Relaxed structures: SiO2

In SiO2, every Si atom was replaced by Ti, Ge or Sn. Each began in the structure of SiO2, and the atoms and the lattice relaxed within its symmetry.

SiO2 (C2221), relaxed in PBE (VASP):
{"group": "C222_1", "cell": {"a": 5.052, "b": 8.92, "c": 8.396}, "sites": [["O", "4a", 0.1629, 0.5, 0.5], ["O", "4b", 0, 0.3429, 0.25], ["O", "8c", 0.1833, 0.2809, 0.9601], ["Si", "8c", 0.0721, 0.3354, 0.4373]]}

TiO2 (C2221), relaxed in PBE (VASP):
{"group": "C222_1", "cell": {"a": 5.945, "b": 10.298, "c": 9.693}, "sites": [["O", "4a", 0.0014, 0.5, 0.5], ["O", "4b", 0, 0.3333, 0.75], ["O", "8c", 0.2487, 0.25, 0.0005], ["Ti", "8c", 0.001, 0.3333, 0.5623]]}

GeO2 (C2221), unstable to distortion according to a learned potential, relaxed in PBE (VASP):
{"group": "C222_1", "cell": {"a": 5.105, "b": 9.147, "c": 8.726}, "sites": [["Ge", "8c", 0.1078, 0.3377, 0.437], ["O", "4a", 0.2384, 0, 0], ["O", "4b", 0, 0.3644, 0.25], ["O", "8c", 0.1549, 0.3026, 0.9358]]}

SnO2 (C2221), unstable to distortion according to a learned potential, relaxed in PBE (VASP):
{"group": "C222_1", "cell": {"a": 5.737, "b": 10.045, "c": 9.781}, "sites": [["O", "4a", 0.2411, 0, 0], ["O", "4b", 0, 0.3642, 0.25], ["O", "8c", 0.1613, 0.3065, 0.9391], ["Sn", "8c", 0.1042, 0.3362, 0.4364]]}
